HfZr3Pt2Au6 (I4mm)

HfZr3Pt2Au6 was derived from Zr2PtAu3 (P4mm) by replacing 25% of the Zr by Hf in an ordered pattern.

We optimised the atoms and lattice with plane-wave r2SCAN, keeping the symmetry. For comparison we relaxed it with the hybrid HSE06, PBEsol and the machine-learned potential PET-OMat-S.

Computing times, on virtual CPUs of a shared Intel Xeon server
Method | k-points | One run
r2SCAN | 6×6×6 | 4.1 min on 1 CPU
PBEsol | 6×6×6 | 2.5 min on 1 CPU
HSE06 | 6×6×6 | 3 min on 12 CPUs
PET-OMat-S | n/a | under 1 s on 1 CPU
One run is the wall time to compute the 12-atom cell from scratch, at fixed geometry with those k-points, plus any analysis of its bands, orbitals and charges, which differs between methods.

HSE06 tends to make a metal's bands too wide and its moments too large, so a GGA is often nearer to measurement. The density of states is a broadened average over interpolated bands, and can be 20% or more from the value at the Fermi level itself.

The crystal is tetragonal (I4mm). Its primitive cell in POSCAR format:
HfZr3Pt2Au6
1.0
-3.5504 3.5504 0
-3.5504 -3.5504 0
3.5504 0 8.6994
Hf Zr Pt Au
1 3 2 6
Direct
0.0001 0.0001 0.0002
0.4997 0.4997 0.9995
0.2433 0.7433 0.4866
0.7433 0.2433 0.4866
0.1656 0.1656 0.3312
0.6673 0.6673 0.3345
0.3309 0.3309 0.6619
0.8324 0.8324 0.6647
0.0806 0.5806 0.1612
0.5806 0.0806 0.1612
0.4148 0.9148 0.8296
0.9148 0.4148 0.8296

Property | r2SCAN | HSE06 | PBEsol | PET-OMat-S
Formation energy (eV/atom) | −0.814 | −0.831 | −0.787 | −0.769
Volume per atom (Å³) | 18.28 | 18.20 | 17.86 | 18.58
Bulk modulus (GPa) | n/a | n/a | 183 | 154
Density of states within 0.4 eV of E_F (states/eV per atom) | 0.33 | 0.24 | 0.37 | n/a
Shear modulus (GPa) | n/a | n/a | 62 | 55
Debye temperature from elasticity (K) | n/a | n/a | 254 | 241

It has no band gap in r2SCAN. It has none in HSE06 either.

At 0 K, r2SCAN finds no imaginary vibration at the zone centre.